Relaxed structures: Ba2In2O5

The crystal structure of Ba2In2O5 was changed from Ima2 to Pmm2 or I4/mmm. The composition was held, and the atoms and the lattice relaxed within each structure's symmetry.

Ba2In2O5 (Ima2), relaxed in PBE (SIESTA):
{"group": "Ima2", "cell": {"a": 16.899, "b": 6.269, "c": 6.07}, "sites": [["Ba", "8c", 0.1087, 0.0186, 0.481], ["In", "4a", 0, 0, 0.9754], ["In", "4b", 0.25, 0.5666, 0.5073], ["O", "4b", 0.25, 0.6255, 0.8562], ["O", "8c", 0.009, 0.745, 0.7296], ["O", "8c", 0.1379, 0.0594, 0.9466]]}

Ba2In2O5 (Pmm2), relaxed in PBEsol (Quantum ESPRESSO):
{"group": "Pmm2", "cell": {"a": 4.111, "b": 8.577, "c": 4.244}, "sites": [["Ba", "2g", 0, 0.2828, 0.0065], ["In", "1c", 0.5, 0, 0.4351], ["In", "1d", 0.5, 0.5, 0.5167], ["O", "1a", 0, 0, 0.2408], ["O", "1b", 0, 0.5, 0.4971], ["O", "1d", 0.5, 0.5, 0.0166], ["O", "2h", 0.5, 0.2282, 0.5683]]}

Ba2In2O5 (Pmm2), relaxed in PBE (SIESTA):
{"group": "Pmm2", "cell": {"a": 4.186, "b": 8.745, "c": 4.33}, "sites": [["Ba", "2g", 0, 0.2828, 0.0056], ["In", "1c", 0.5, 0, 0.4346], ["In", "1d", 0.5, 0.5, 0.5168], ["O", "1a", 0, 0, 0.2296], ["O", "1b", 0, 0.5, 0.4974], ["O", "1d", 0.5, 0.5, 0.0168], ["O", "2h", 0.5, 0.2273, 0.5747]]}

Ba2In2O5 (I4/mmm), unstable to distortion according to a learned potential, relaxed in PBEsol (Quantum ESPRESSO):
{"group": "I4/mmm", "cell": {"a": 5.972, "c": 8.498}, "sites": [["Ba", "4c", 0, 0.5, 0], ["In", "4e", 0, 0, 0.2663], ["O", "2b", 0, 0, 0.5], ["O", "8f", 0.25, 0.25, 0.25]]}

Ba2In2O5 (I4/mmm), unstable to distortion according to a learned potential, relaxed in PBE (SIESTA):
{"group": "I4/mmm", "cell": {"a": 6.097, "c": 8.666}, "sites": [["Ba", "4c", 0, 0.5, 0], ["In", "4e", 0, 0, 0.2674], ["O", "2b", 0, 0, 0.5], ["O", "8f", 0.25, 0.25, 0.25]]}
